Relaxed structures: ZrAu3

In ZrAu3, every Zr atom was replaced by Nb or Ta. Each began in the structure of ZrAu3, and the atoms and the lattice relaxed within its symmetry.

ZrAu3 (Pmmn), relaxed in vdW-DF2 (VASP):
{"group": "Pmmn", "origin": 2, "cell": {"a": 5.026, "b": 6.439, "c": 5.1}, "sites": [["Au", "2b", 0.25, 0.75, 0.1539], ["Au", "4e", 0.25, 0.5009, 0.6669], ["Zr", "2a", 0.25, 0.25, 0.164]]}

ZrAu3 (Pmmn), relaxed in optB88-vdW (CP2K):
{"group": "Pmmn", "origin": 2, "cell": {"a": 4.871, "b": 6.184, "c": 4.95}, "sites": [["Au", "2b", 0.25, 0.75, 0.1614], ["Au", "4e", 0.25, 0.5034, 0.6667], ["Zr", "2a", 0.25, 0.25, 0.1631]]}

NbAu3 (Pmmn), relaxed in vdW-DF2 (VASP):
{"group": "Pmmn", "origin": 2, "cell": {"a": 4.899, "b": 6.432, "c": 4.993}, "sites": [["Au", "2b", 0.25, 0.75, 0.1492], ["Au", "4e", 0.25, 0.0033, 0.6717], ["Nb", "2a", 0.25, 0.25, 0.1792]]}

NbAu3 (Pmmn), relaxed in r2SCAN+SOC (our DFT code):
{"group": "Pmmn", "origin": 2, "cell": {"a": 4.716, "b": 6.09, "c": 4.805}, "sites": [["Au", "2b", 0.25, 0.75, 0.1564], ["Au", "4e", 0.25, 0.0005, 0.6705], ["Nb", "2a", 0.25, 0.25, 0.1752]]}

NbAu3 (Pmmn), relaxed in HSE06 (our DFT code):
{"group": "Pmmn", "origin": 2, "cell": {"a": 4.721, "b": 6.085, "c": 4.799}, "sites": [["Au", "2b", 0.25, 0.75, 0.1585], ["Au", "4e", 0.25, 0.0006, 0.6718], ["Nb", "2a", 0.25, 0.25, 0.1761]]}

NbAu3 (Pmmn), relaxed in optB88-vdW (CP2K):
{"group": "Pmmn", "origin": 2, "cell": {"a": 4.761, "b": 6.162, "c": 4.853}, "sites": [["Au", "2b", 0.25, 0.75, 0.1581], ["Au", "4e", 0.25, 0.0003, 0.672], ["Nb", "2a", 0.25, 0.25, 0.1756]]}

TaAu3 (Pmmn), relaxed in vdW-DF2 (VASP):
{"group": "Pmmn", "origin": 2, "cell": {"a": 4.887, "b": 6.417, "c": 4.976}, "sites": [["Au", "2b", 0.25, 0.75, 0.144], ["Au", "4e", 0.25, 0.0048, 0.6699], ["Ta", "2a", 0.25, 0.25, 0.1799]]}

TaAu3 (Pmmn), held on the lattice of ZrAu3, relaxed in r2SCAN (our DFT code):
{"group": "Pmmn", "origin": 2, "cell": {"a": 4.841, "b": 6.139, "c": 4.916}, "sites": [["Au", "2b", 0.25, 0.75, 0.143], ["Au", "4e", 0.25, 0.004, 0.6655], ["Ta", "2a", 0.25, 0.25, 0.1722]]}

TaAu3 (Pmmn), held on the lattice of ZrAu3, relaxed in PBEsol (our DFT code):
{"group": "Pmmn", "origin": 2, "cell": {"a": 4.797, "b": 6.063, "c": 4.89}, "sites": [["Au", "2b", 0.25, 0.75, 0.1482], ["Au", "4e", 0.25, 0.0021, 0.6669], ["Ta", "2a", 0.25, 0.25, 0.1712]]}

TaAu3 (Pmmn), held on the lattice of ZrAu3, relaxed in vdW-DF2 (VASP):
{"group": "Pmmn", "origin": 2, "cell": {"a": 5.027, "b": 6.439, "c": 5.101}, "sites": [["Au", "2b", 0.25, 0.75, 0.1298], ["Au", "4e", 0.25, 0.009, 0.6637], ["Ta", "2a", 0.25, 0.25, 0.1763]]}

TaAu3 (Pmmn), held on the lattice of ZrAu3, relaxed in HSE06 (our DFT code):
{"group": "Pmmn", "origin": 2, "cell": {"a": 4.839, "b": 6.124, "c": 4.911}, "sites": [["Au", "2b", 0.25, 0.75, 0.1474], ["Au", "4e", 0.25, 0.0032, 0.6673], ["Ta", "2a", 0.25, 0.25, 0.1728]]}
